Computed properties of LaLuAl2O6 (Pm)

LaLuAl2O6 was built from LaYO3 (P2/m; itself made from La2O3 by substitution) by replacing 50% of the La by Lu in an ordered pattern, then replacing Y by Al.

How was it computed?
Structure relaxed by r2SCAN in the program VASP. Also run on that structure: the hybrid HSE06@PBE (GPAW).

Computing times, on virtual CPUs of a shared server
Method | k-points | One run
r2SCAN (VASP) | 4×7×4 | not given
r2SCAN (GPAW) | 4×7×4 | 6.7 min on 8 CPUs
mBJ (VASP) | 4×7×4 | not given
HSE06@PBE (GPAW) | 2×4×2 | 3.4 min on 2 CPUs
One run is the wall time to compute the 10-atom cell from scratch, at fixed geometry with those k-points, plus any analysis of its bands, orbitals and charges, which differs between methods.

The cell's proportions changed by 26% as it relaxed. A machine-learned potential finds that this structure, once disturbed, distorts and gains at least 209 meV per atom.

What does the calculation predict?
Band gap (eV): r2SCAN gives 2.69, HSE06@PBE gives 3.85
Formation energy (eV/atom): r2SCAN gives −3.371
Volume per atom (Å³): r2SCAN gives 12.09
Harmonic-mean electron mass (m_e): r2SCAN gives 0.567

In r2SCAN the gap is indirect; the valence edge is mainly O p. mBJ in the program VASP disagrees on the harmonic-mean electron mass, giving 1.237 m_e.

What is known of its stability?
At 0 K, the machine-learned potential SevenNet-0+D3(BJ) finds it unstable, with imaginary vibration at the zone centre (down to 163i cm⁻¹).

Where are the atoms?
{"space_group": "Pm (No. 6)", "abc_angstrom": [5.879, 3.266, 6.35], "angles": [90, 97.33, 90], "sites": [["O", "1b", 0.9312, 0.5, 0.7354], ["O", "1a", 0.6713, 0, 0.3839], ["O", "1a", 0.907, 0, 0.082], ["O", "1a", 0.3123, 0, 0.6954], ["O", "1b", 0.1228, 0.5, 0.3514], ["O", "1b", 0.5544, 0.5, 0.0025], ["Al", "1b", 0.8101, 0.5, 0.2243], ["Al", "1b", 0.1826, 0.5, 0.6249], ["Lu", "1a", 0.7052, 0, 0.7636], ["La", "1a", 0.3033, 0, 0.1365]]}